Relaxed structures: InSbTe3

One point defect at a time was put into InSbTe3: Sb-on-Te antisite (next to 3 In, 2 Sb and 1 Te); Sb-on-In antisite. The perfect cell has 30 atoms. Its lattice was held, and the atoms relaxed.

InSbTe3 (P-1), relaxed in PBE:
{"group": "P-1", "cell": {"a": 4.405, "b": 8.45, "c": 9.275, "alpha": 88.1, "beta": 90.0, "gamma": 74.89}, "sites": [["In", "2i", 0.2353, 0.5287, 0.1809], ["Sb", "2i", 0.0461, 0.9051, 0.8057], ["Te", "2i", 0.185, 0.6297, 0.6302], ["Te", "2i", 0.3772, 0.2471, 0.9754], ["Te", "2i", 0.4552, 0.088, 0.6273]]}

A neutral Sb-on-Te antisite (next to 3 In, 2 Sb and 1 Te) in InSbTe3 (P-1), 30-atom cell, relaxed in PBE:
30
Lattice="0.6469 -4.4046 -9.2525 -8.1524 6.6069 -0.2893 8.1524 6.6069 0.2893" pbc="T T T"
Te 2.596 2.201 -8.974
Te 2.636 6.613 -9.006
Te 2.634 -2.211 -8.946
In -3.673 2.201 -7.876
Sb -0.307 0.067 -7.517
Sb -0.299 4.355 -7.516
In 4.353 0.033 -7.403
In 4.334 4.391 -7.369
Sb -0.228 8.808 -7.446
Te -2.639 0.063 -5.958
Te -2.647 4.377 -5.977
Te 1.117 -2.185 -5.8
Te 1.092 2.209 -5.8
Te 1.159 6.585 -5.842
Te 5.587 2.196 -5.582
Te -4.909 6.614 -3.607
Te -0.483 2.208 -3.479
Te -0.426 6.59 -3.492
Te 3.338 4.357 -3.21
Te 7.681 4.41 -3.203
Te 3.329 8.823 -3.237
Sb 0.877 -0.014 -1.767
Sb 0.894 4.401 -1.754
In -3.719 4.453 -1.757
Sb 0.903 8.8 -1.755
In -3.732 8.742 -1.73
In 4.399 6.612 -1.425
Sb -1.945 6.607 -0.471
Te -2.037 2.181 -0.298
Te -2.027 11.044 -0.299

A neutral Sb-on-In antisite in InSbTe3 (P-1), 30-atom cell, relaxed in PBE:
30
Lattice="0.6469 -4.4046 -9.2525 -8.1524 6.6069 -0.2893 8.1524 6.6069 0.2893" pbc="T T T"
Te 2.578 2.202 -9.035
Te 2.561 6.612 -9.032
In -3.866 2.178 -7.515
Sb -0.253 -0.006 -7.436
Sb -0.25 4.396 -7.426
Sb -0.243 8.812 -7.39
In 4.31 0.021 -7.261
In 4.316 4.403 -7.28
Te -6.97 4.386 -6.138
Te -2.477 -0.033 -5.795
Te 1.164 2.201 -5.826
Te -2.499 4.407 -5.827
Te 1.168 6.62 -5.817
Te 5.651 2.221 -5.494
Te -4.921 6.482 -3.666
Te -0.461 2.208 -3.539
Te -0.462 6.612 -3.523
Te -0.432 11 -3.511
Te 3.233 4.523 -3.386
Te 3.348 8.817 -3.229
Sb -3.679 8.817 -2.007
Sb 0.853 -0.031 -1.809
Sb 0.849 4.447 -1.82
In -3.795 4.42 -1.683
Sb 0.918 8.806 -1.729
In 4.362 6.601 -1.413
Te -2.07 2.206 -0.409
Te -2.117 6.577 -0.377
Te -2.099 11.043 -0.438
Te 2.186 2.2 -0.012
